Crystal record: Y3LuSc2O9 (P3m1)

Y3LuSc2O9 was modelled from La3LuSc2O9 (P3m1; itself made from La2O3 by substitution) by replacing La by Y.

Method
We optimised the atoms and lattice with plane-wave HSE06 in VASP, keeping the symmetry. For comparison we relaxed it with r2SCAN (VASP) and the machine-learned potential MACE-MPA-0.

Computing times, on virtual CPUs of a shared Intel Xeon server
Method | k-points | One run
HSE06 (VASP) | 5×5×1 | 21 min on 16 CPUs
r2SCAN (VASP) | 8×8×2 | 3.3 min on 4 CPUs
HLE17 (VASP) | 8×8×2 | 43 min on 2 CPUs
DD-PBE0 (VASP) | 4×4×1 | 5.4 min on 16 CPUs
HSE06+BSE (VASP) | 7×7×1 | 12 min on 16 CPUs
MACE-MPA-0 | n/a | under 1 s on 1 CPU
One run is the wall time to compute the 15-atom cell from scratch, at fixed geometry with those k-points, plus any analysis of its bands, orbitals and charges, which differs between methods. One run of DD-PBE0 (VASP) leaves out the run for its permittivity. Semilocal runs correct the energies, forces and stresses of HSE06 (VASP) for a coarse k-mesh, and a single run's time leaves them out. The time of a method with +BSE in its name includes its semilocal bands and screening, but not the run whose gap it borrows.

The HSE06 k-mesh is coarse, which can put its gap about 0.05 eV off.

Structure
The crystal is trigonal (P3m1). Its primitive cell in fractional coordinates:
a, b, c = 3.555, 3.555, 17.192 Å; α, β, γ = 90°, 90°, 120°
O 0.6667 0.3333 0.1221
O 0.3333 0.6667 0.2215
O 0 0 0.0012
O 0.6667 0.3333 0.4528
O 0.3333 0.6667 0.5463
O 0 0 0.3445
O 0.6667 0.3333 0.7773
O 0.3333 0.6667 0.8776
O 0 0 0.654
Sc 0.6667 0.3333 0.5757
Sc 0.3333 0.6667 0.4243
Y 0.6667 0.3333 0.2598
Y 0.6667 0.3333 0.9158
Y 0.3333 0.6667 0.7402
Lu 0.3333 0.6667 0.0869

Stability
At 0 K, MACE-MPA-0 finds it unstable against strain.

Properties
Property | Method and value
Band gap (eV) | HSE06 gives 4.94, r2SCAN gives 3.63
Formation energy (eV/atom) | HSE06 gives −3.657, r2SCAN gives −3.804, MACE-MPA-0 gives −3.615
Volume per atom (Å³) | HSE06 gives 12.55, r2SCAN gives 12.60, MACE-MPA-0 gives 12.82
Harmonic-mean electron mass (m_e) | r2SCAN gives 1.589

In HSE06 the gap is indirect; the valence edge is mainly O p. HLE17 in the program VASP disagrees on the harmonic-mean electron mass, giving 2.045 m_e. LAK in the program VASP has no result, as it failed a test of convergence. Excitons were added by the Bethe-Salpeter equation (HSE06+BSE, in VASP), on r2SCAN bands moved rigidly to the gap of HSE06. The equation's k-mesh and limited bands can put its refractive index 5% off, or 10% near the absorption edge. HSE06's gap is often 1 to 3 eV too narrow in a wide-gap crystal, and about 1 eV in a thin film, which puts the excitons too low by as much, and an index up to 15% too high. In HSE06+BSE, the mean refractive index at 589 nm is 2.09.